Relaxed structures: Al5N3As2

Films of Al5N3As2 with (100) faces were cut to different thicknesses. Each has the bulk's composition, and bare surfaces. Indices refer to the conventional cell of the ordered crystal (I-4m2). The in-plane lattice was held at the bulk's, and all atoms relaxed.

The (100) surface of Al5N3As2 (I-4m2), 3.5 Å film, relaxed in PBE (VASP):
20
Lattice="3.5282 0 0 0 23.6603 0 0 0 14.7641" pbc="T T F"
As 0 0.393 5.3
As 0 11.799 5.488
Al 1.764 1.856 5.891
Al 0 9.416 5.985
N 1.764 8.706 6.131
N 1.764 3.643 6.248
Al 0 4.364 6.318
N 0 6.18 6.402
Al 1.764 6.89 6.35
Al 1.764 11.818 7.077
Al 0 23.649 7.687
Al 1.764 16.194 8.446
N 1.764 18.011 8.362
Al 0 18.721 8.414
N 0 15.473 8.516
N 0 20.536 8.633
Al 1.764 21.246 8.78
Al 0 13.687 8.873
As 1.764 23.629 9.276
As 1.764 12.223 9.464

The (100) surface of Al5N3As2 (I-4m2), 5.3 Å film, relaxed in PBE (VASP):
30
Lattice="3.5282 0 0 0 23.6603 0 0 0 16.5282" pbc="T T F"
As 0 9.962 5.945
As 0 1.577 5.986
N 0 19.829 6.647
N 0 6.11 6.675
Al 1.764 11.329 6.699
N 0 16.031 6.708
Al 1.764 20.47 6.689
Al 1.764 2.906 6.815
Al 1.764 6.772 6.785
Al 1.764 16.679 6.823
Al 0 0.487 8.264
N 1.764 4.128 8.264
Al 0 5.067 8.264
N 1.764 7.971 8.264
Al 0 8.864 8.264
As 1.764 13.215 8.264
Al 0 14.938 8.264
N 1.764 17.952 8.264
Al 0 18.78 8.264
As 1.764 22.429 8.264
Al 1.764 2.906 9.714
Al 1.764 6.772 9.744
Al 1.764 16.679 9.705
Al 1.764 11.329 9.829
N 0 16.031 9.821
Al 1.764 20.47 9.839
N 0 6.11 9.854
N 0 19.829 9.881
As 0 1.577 10.542
As 0 9.962 10.583

The (100) surface of Al5N3As2 (I-4m2), 7.1 Å film, relaxed in PBE (VASP):
40
Lattice="3.5282 0 0 0 23.6603 0 0 0 18.2923" pbc="T T F"
As 0 1.956 5.825
As 0 9.848 6.226
N 0 19.684 6.346
Al 1.764 20.334 6.336
N 0 15.904 6.607
Al 1.764 16.534 6.71
Al 1.764 11.217 6.957
Al 1.764 2.946 7.055
N 0 6.228 7.092
Al 1.764 6.874 7.224
Al 0 0.302 7.648
As 1.764 22.335 7.73
Al 0 18.723 7.972
Al 0 14.808 8.124
N 1.764 17.838 8.066
As 1.764 13.189 8.358
N 1.764 4.085 8.544
Al 0 5.042 8.54
Al 0 8.907 8.574
N 1.764 8.018 8.734
N 0 19.848 9.559
N 0 15.915 9.748
Al 1.764 20.737 9.718
Al 1.764 16.873 9.752
As 0 1.359 9.934
Al 1.764 2.978 10.168
N 0 6.008 10.226
Al 1.764 6.893 10.32
As 0 10.505 10.562
Al 1.764 12.132 10.644
Al 0 18.704 11.068
Al 0 14.777 11.237
N 1.764 18.058 11.2
Al 0 23.048 11.336
Al 0 4.704 11.582
N 1.764 4.074 11.686
N 1.764 7.854 11.946
Al 0 8.503 11.957
As 1.764 21.679 12.066
As 1.764 13.786 12.468
